Relaxed structures: MgHgO2

Films of MgHgO2 with (11-20) faces were cut to different thicknesses. Each has the bulk's composition, and bare surfaces. Indices refer to the conventional cell of the ordered crystal (P3m1). The in-plane lattice was held at the bulk's, and all atoms relaxed.

The (11-20) surface of MgHgO2 (P3m1), 5.1 Å film, relaxed in PBEsol (VASP):
12
Lattice="5.8441 0 0 0 5.8429 0 0 0 16.3734" pbc="T T F"
O 1.028 2.83 6.371
Hg 5.5 4.296 6.521
O 3.633 5.101 6.628
Mg 2.791 3.36 6.731
Mg 2.97 0.296 8.187
Hg 5.76 1.565 8.187
O 3.562 2.223 8.187
O 1.065 5.644 8.187
Mg 2.791 3.36 9.642
O 3.633 5.101 9.745
Hg 5.5 4.296 9.853
O 1.028 2.83 10.002

The (11-20) surface of MgHgO2 (P3m1), 6.7 Å film, relaxed in PBEsol (VASP):
16
Lattice="5.8441 0 0 0 5.8429 0 0 0 18.06" pbc="T T F"
O 0.858 2.566 6.19
Hg 5.228 3.898 6.297
O 3.501 4.855 6.675
Mg 2.429 3.243 7.035
O 3.752 1.997 8.061
Mg 2.96 0.028 8.276
Hg 5.759 1.674 8.428
O 1.687 4.137 8.709
O 1.687 1.216 9.351
Hg 5.759 4.595 9.632
Mg 2.96 2.95 9.784
O 3.752 4.918 9.999
Mg 2.429 0.321 11.025
O 3.501 1.934 11.385
Hg 5.228 0.976 11.763
O 0.858 5.488 11.87

The (11-20) surface of MgHgO2 (P3m1), 8.4 Å film, relaxed in PBEsol (VASP):
20
Lattice="5.8441 0 0 0 5.8429 0 0 0 19.7467" pbc="T T F"
O 1 2.829 6.253
Hg 5.44 4.25 6.467
O 3.604 5.053 6.695
Mg 2.69 3.359 6.886
Hg 5.769 1.667 8.08
O 1.044 5.671 8.056
Mg 2.963 0.243 8.223
O 3.55 2.16 8.209
O 1.025 2.822 9.873
Mg 2.99 3.117 9.873
Hg 5.765 4.753 9.873
O 3.535 5.061 9.873
Mg 2.963 0.243 11.523
O 3.55 2.16 11.537
Hg 5.769 1.667 11.667
O 1.044 5.671 11.691
Mg 2.69 3.359 12.861
O 3.604 5.053 13.051
Hg 5.44 4.25 13.279
O 1 2.829 13.494

The (11-20) surface of MgHgO2 (P3m1), 10.1 Å film, relaxed in PBEsol (VASP):
24
Lattice="5.8441 0 0 0 5.8429 0 0 0 21.4334" pbc="T T F"
O 0.652 2.824 6.294
Hg 4.841 3.941 6.381
O 3.191 4.937 6.778
Mg 1.784 3.796 7.521
Hg 5.79 1.337 7.875
Mg 3.133 0.266 8.324
O 3.789 2.091 8.273
O 1.225 5.603 8.372
O 1.441 3.05 9.476
Mg 3.391 3.11 9.888
O 3.899 5.043 9.919
Hg 0.281 4.901 10.328
Hg 0.281 1.98 11.105
Mg 3.391 0.189 11.545
O 3.899 2.122 11.514
O 1.441 0.128 11.957
O 1.225 2.681 13.061
Mg 3.133 3.188 13.11
O 3.789 5.012 13.16
Hg 5.79 4.258 13.558
Mg 1.784 0.875 13.912
O 3.191 2.015 14.656
Hg 4.841 1.02 15.052
O 0.652 5.745 15.139
